Crystal record: PdTa2O6 (P42/mnm)

This crystal was built from NiTa2O6 (P42/mnm) by replacing Ni by Pd.

The geometry is from r2SCAN (VASP, 520 eV cutoff) under symmetry constraints. Values from the machine-learned potential PET-OMat-S follow a separate relaxation.

Computing times, on virtual CPUs of a shared Intel Xeon server
Method | k-points | One run
r2SCAN (VASP) | 7×7×4 | not given
r2SCAN (GPAW) | 7×7×4 | 6.7 min on 8 CPUs
HSE06 (VASP) | 4×4×2 | not given
PET-OMat-S | n/a | under 1 s on 1 CPU
PBEsol+DMFT (w2dynamics) | 8×8×4 | not given
One run is the wall time to compute the 18-atom cell from scratch, at fixed geometry with those k-points, plus any analysis of its bands, orbitals and charges, which differs between methods. DMFT's k-points and times are for primitive cells, which can have fewer atoms, and one run covers its bands and all the iterations of its loop.

The density of states is a broadened average over interpolated bands, and can be 20% or more from the value at the Fermi level itself. A review of the runs doubts the band gap and density of states from r2SCAN (VASP) and HSE06 (VASP), as a missing or small moment may come from starting with too little spin, or none.

{"space_group": "P42/mnm (No. 136)", "abc_angstrom": [4.811, 4.811, 9.33], "angles": [90, 90, 90], "sites": [["O", "4f", 0.3157, 0.3157, 0], ["O", "8j", 0.2894, 0.2894, 0.3155], ["Pd", "2a", 0, 0, 0], ["Ta", "4e", 0, 0, 0.3313]]}

At 0 K, PET-OMat-S finds no imaginary vibration in a supercell of 72 atoms.

Property | r2SCAN | PET-OMat-S
Formation energy (eV/atom) | −2.412 | n/a
Volume per atom (Å³) | 12.00 | 12.41
Bulk modulus (GPa) | n/a | 188
Density of states within 0.4 eV of E_F (states/eV per atom) | 0.48 | n/a

It has no band gap in r2SCAN, and the states at the Fermi level are mainly Pd d. Dynamical mean-field theory (PBEsol+DMFT in w2dynamics; U = 5.2 eV and J = 0.7 eV on Pd d; a static U of 8 eV on O p) describes the paramagnet at 600 K. Such results depend on U and J, and a gap is typically 0.6 eV off. The paramagnet is an insulator, whose states are 52% Pd d just below the gap and 67% just above. It has a gap of about 1.9 eV and unscreened d moments of up to 1.6 μB.